Crystal record: La6GaSn2 (P-62m)

The starting structure is a calculated one from the Alexandria database (agm003501194).

How was it computed?
r2SCAN: meta-GGA DFT (our DFT code), gave the structure
HSE06: hybrid DFT (our DFT code), at the r2SCAN geometry
PBEsol: plane-wave DFT (our DFT code), relaxed for itself

Computing times, on virtual CPUs of a shared AMD EPYC server
Method | k-points | One run
r2SCAN (our DFT code) | 7×5×5 | 1.7 min on 1 CPU
r2SCAN (VASP) | 7×5×5 | not given
PBEsol (our DFT code) | 7×5×5 | 53 s on 1 CPU
OFR2 (VASP) | 7×5×5 | not given
HSE06 (our DFT code) | 7×5×5 | 84 s on 8 CPUs
HSEsol (our DFT code) | 7×5×5 | 94 s on 8 CPUs
One run is the wall time to compute the 9-atom cell from scratch, at fixed geometry with those k-points, plus any analysis of its bands, orbitals and charges, which differs between methods.

HSE06 tends to make a metal's bands too wide and its moments too large, so a GGA is often nearer to measurement. The density of states is a broadened average over interpolated bands, and can be 20% or more from the value at the Fermi level itself.

What does the calculation predict?
Property | Method and value
Formation energy (eV/atom) | r2SCAN gives −0.648, PBEsol gives −0.573
Volume per atom (Å³) | r2SCAN gives 32.35, PBEsol gives 30.64
Bulk modulus (GPa) | PBEsol gives 51
Density of states at E_F (states/eV per atom) | r2SCAN gives 1.00, HSE06 gives 0.83, PBEsol gives 1.02
Shear modulus (GPa) | PBEsol gives 22
Debye temperature from elasticity (K) | PBEsol gives 190

It has no band gap in r2SCAN, and the states at the Fermi level are mainly La d. It has none in HSE06 or HSEsol either. The machine-learned potential PET-OMAD-S disagrees on the Debye temperature from elasticity, giving 121 K.

What is known of its stability?
At 0 K, PBEsol finds no imaginary vibration at the zone centre, though the machine-learned potential PET-OMAD-S finds it unstable, with imaginary vibration in a supercell of 72 atoms (down to 35i cm⁻¹).

Where are the atoms?
The crystal is hexagonal (P-62m). Its primitive cell in extended XYZ format, in Å:
9
Lattice="4.8882 0 0 0 7.1822 4.1467 0 -7.1822 4.1467" pbc="T T T"
Ga 0 0 4.598
Sn 2.444 -4.788 4.598
Sn 2.444 4.788 4.598
La 0 0 8.161
La 2.444 0 2.786
La 0 3.086 2.816
La 0 -3.086 2.816
La 2.444 1.569 5.503
La 2.444 -1.569 5.503